Relaxed structures: SnGeSi10

Biaxial strain was applied to SnGeSi10 in the (100) plane. Positive strain is tensile. Indices refer to the conventional cell of the ordered crystal (Cm). The atoms and the rest of the lattice relaxed, so that the only stress is the imposed one.

SnGeSi10 (Cm), relaxed in AM05 (VASP):
{"group": "Cm", "cell": {"a": 6.795, "b": 11.763, "c": 6.796, "beta": 109.46}, "sites": [["Ge", "2a", 0.2494, 0.5, 0.2499], ["Si", "2a", 0.3533, 0.5, 0.6231], ["Si", "2a", 0.3753, 0, 0.1472], ["Si", "4b", 0.25, 0.1697, 0.2503], ["Si", "4b", 0.2501, 0.3337, 0.7501], ["Si", "4b", 0.3767, 0.3313, 0.1214], ["Si", "4b", 0.384, 0.1794, 0.6184], ["Sn", "2a", 0.2505, 0, 0.7493]]}

SnGeSi10 (Cm), -1% biaxial strain in the (100) plane, relaxed in r2SCAN (VASP):
{"group": "Cm", "cell": {"a": 6.812, "b": 11.647, "c": 6.726, "beta": 109.2}, "sites": [["Ge", "2a", 0.2485, 0.5, 0.2494], ["Si", "2a", 0.3543, 0.5, 0.6228], ["Si", "2a", 0.377, 0, 0.1471], ["Si", "4b", 0.2491, 0.3336, 0.7498], ["Si", "4b", 0.2495, 0.1696, 0.2502], ["Si", "4b", 0.3774, 0.3317, 0.1219], ["Si", "4b", 0.3847, 0.1791, 0.6191], ["Sn", "2a", 0.2488, 0, 0.7487]]}

SnGeSi10 (Cm), -1% biaxial strain in the (100) plane, relaxed in PBE (Quantum ESPRESSO):
{"group": "Cm", "cell": {"a": 6.855, "b": 11.72, "c": 6.764, "beta": 109.18}, "sites": [["Ge", "2a", 0.2484, 0.5, 0.2493], ["Si", "2a", 0.3539, 0.5, 0.6234], ["Si", "2a", 0.3764, 0, 0.1474], ["Si", "4b", 0.2492, 0.3335, 0.7499], ["Si", "4b", 0.2494, 0.1697, 0.2501], ["Si", "4b", 0.3777, 0.3313, 0.1218], ["Si", "4b", 0.385, 0.1794, 0.6188], ["Sn", "2a", 0.2487, 0, 0.7486]]}

SnGeSi10 (Cm), -1% biaxial strain in the (100) plane, relaxed in AM05 (VASP):
{"group": "Cm", "cell": {"a": 6.816, "b": 11.646, "c": 6.727, "beta": 109.19}, "sites": [["Ge", "2a", 0.2484, 0.5, 0.2491], ["Si", "2a", 0.3539, 0.5, 0.6233], ["Si", "2a", 0.3764, 0, 0.1477], ["Si", "4b", 0.2492, 0.1697, 0.2501], ["Si", "4b", 0.2492, 0.3336, 0.7501], ["Si", "4b", 0.3777, 0.3313, 0.1218], ["Si", "4b", 0.3852, 0.1795, 0.6187], ["Sn", "2a", 0.2488, 0, 0.7485]]}

SnGeSi10 (Cm), -2% biaxial strain in the (100) plane, relaxed in r2SCAN (VASP):
{"group": "Cm", "cell": {"a": 6.831, "b": 11.529, "c": 6.658, "beta": 108.94}, "sites": [["Ge", "2a", 0.2475, 0.5, 0.2485], ["Si", "2a", 0.3548, 0.5, 0.6228], ["Si", "2a", 0.3781, 0, 0.1474], ["Si", "4b", 0.2483, 0.3335, 0.7499], ["Si", "4b", 0.2488, 0.1696, 0.25], ["Si", "4b", 0.3785, 0.3317, 0.1224], ["Si", "4b", 0.3858, 0.1791, 0.6195], ["Sn", "2a", 0.247, 0, 0.7479]]}

SnGeSi10 (Cm), -2% biaxial strain in the (100) plane, relaxed in PBE (Quantum ESPRESSO):
{"group": "Cm", "cell": {"a": 6.875, "b": 11.601, "c": 6.696, "beta": 108.92}, "sites": [["Ge", "2a", 0.2474, 0.5, 0.2485], ["Si", "2a", 0.3544, 0.5, 0.6235], ["Si", "2a", 0.3775, 0, 0.1478], ["Si", "4b", 0.2483, 0.3334, 0.7499], ["Si", "4b", 0.2488, 0.1697, 0.2499], ["Si", "4b", 0.3788, 0.3313, 0.1222], ["Si", "4b", 0.3861, 0.1794, 0.6192], ["Sn", "2a", 0.2469, 0, 0.7477]]}

SnGeSi10 (Cm), -2% biaxial strain in the (100) plane, relaxed in AM05 (VASP):
{"group": "Cm", "cell": {"a": 6.838, "b": 11.528, "c": 6.66, "beta": 108.93}, "sites": [["Ge", "2a", 0.2473, 0.5, 0.2482], ["Si", "2a", 0.3544, 0.5, 0.6233], ["Si", "2a", 0.3775, 0, 0.148], ["Si", "4b", 0.2482, 0.3334, 0.7502], ["Si", "4b", 0.2484, 0.1697, 0.2498], ["Si", "4b", 0.3789, 0.3313, 0.1223], ["Si", "4b", 0.3864, 0.1796, 0.6191], ["Sn", "2a", 0.2469, 0, 0.7475]]}

SnGeSi10 (Cm), -3% biaxial strain in the (100) plane, relaxed in r2SCAN (VASP):
{"group": "Cm", "cell": {"a": 6.852, "b": 11.411, "c": 6.59, "beta": 108.68}, "sites": [["Ge", "2a", 0.2463, 0.5, 0.2476], ["Si", "2a", 0.3552, 0.5, 0.6228], ["Si", "2a", 0.3791, 0, 0.1476], ["Si", "4b", 0.2474, 0.3333, 0.75], ["Si", "4b", 0.2482, 0.1696, 0.2498], ["Si", "4b", 0.3797, 0.3317, 0.1228], ["Si", "4b", 0.387, 0.1792, 0.6199], ["Sn", "2a", 0.245, 0, 0.7469]]}

SnGeSi10 (Cm), -3% biaxial strain in the (100) plane, relaxed in PBE (Quantum ESPRESSO):
{"group": "Cm", "cell": {"a": 6.896, "b": 11.483, "c": 6.628, "beta": 108.67}, "sites": [["Ge", "2a", 0.2462, 0.5, 0.2475], ["Si", "2a", 0.3549, 0.5, 0.6234], ["Si", "2a", 0.3784, 0, 0.148], ["Si", "4b", 0.2474, 0.3332, 0.75], ["Si", "4b", 0.248, 0.1697, 0.2498], ["Si", "4b", 0.3799, 0.3312, 0.1227], ["Si", "4b", 0.3873, 0.1795, 0.6197], ["Sn", "2a", 0.2451, 0, 0.7467]]}

SnGeSi10 (Cm), -3% biaxial strain in the (100) plane, relaxed in AM05 (VASP):
{"group": "Cm", "cell": {"a": 6.861, "b": 11.411, "c": 6.592, "beta": 108.65}, "sites": [["Ge", "2a", 0.2461, 0.5, 0.2472], ["Si", "2a", 0.3548, 0.5, 0.6233], ["Si", "2a", 0.3787, 0, 0.1482], ["Si", "4b", 0.2472, 0.3332, 0.7503], ["Si", "4b", 0.2476, 0.1697, 0.2496], ["Si", "4b", 0.3803, 0.3312, 0.1228], ["Si", "4b", 0.3877, 0.1797, 0.6196], ["Sn", "2a", 0.2448, 0, 0.7465]]}

SnGeSi10 (Cm), -3% biaxial strain in the (100) plane, other dimensions held, relaxed in r2SCAN (VASP):
{"group": "Cm", "cell": {"a": 6.772, "b": 11.411, "c": 6.59, "beta": 108.93}, "sites": [["Ge", "2a", 0.2472, 0.5, 0.248], ["Si", "2a", 0.3546, 0.5, 0.6225], ["Si", "2a", 0.3783, 0, 0.1477], ["Si", "4b", 0.2481, 0.3335, 0.7502], ["Si", "4b", 0.2484, 0.1697, 0.2498], ["Si", "4b", 0.3788, 0.3317, 0.1226], ["Si", "4b", 0.3862, 0.1793, 0.6195], ["Sn", "2a", 0.2467, 0, 0.7475]]}

SnGeSi10 (Cm), -3% biaxial strain in the (100) plane, other dimensions held, relaxed in PBE (Quantum ESPRESSO):
{"group": "Cm", "cell": {"a": 6.816, "b": 11.483, "c": 6.628, "beta": 108.95}, "sites": [["Ge", "2a", 0.2471, 0.5, 0.2478], ["Si", "2a", 0.3543, 0.5, 0.6231], ["Si", "2a", 0.3776, 0, 0.148], ["Si", "4b", 0.2482, 0.3334, 0.7503], ["Si", "4b", 0.2483, 0.1697, 0.2498], ["Si", "4b", 0.3791, 0.3313, 0.1225], ["Si", "4b", 0.3866, 0.1797, 0.6193], ["Sn", "2a", 0.2468, 0, 0.7471]]}

SnGeSi10 (Cm), -3% biaxial strain in the (100) plane, other dimensions held, relaxed in AM05 (VASP):
{"group": "Cm", "cell": {"a": 6.774, "b": 11.411, "c": 6.592, "beta": 108.91}, "sites": [["Ge", "2a", 0.2471, 0.5, 0.2476], ["Si", "2a", 0.3541, 0.5, 0.623], ["Si", "2a", 0.3777, 0, 0.1483], ["Si", "4b", 0.248, 0.1697, 0.2497], ["Si", "4b", 0.2481, 0.3334, 0.7507], ["Si", "4b", 0.3793, 0.3313, 0.1225], ["Si", "4b", 0.3868, 0.1799, 0.6191], ["Sn", "2a", 0.2467, 0, 0.7471]]}
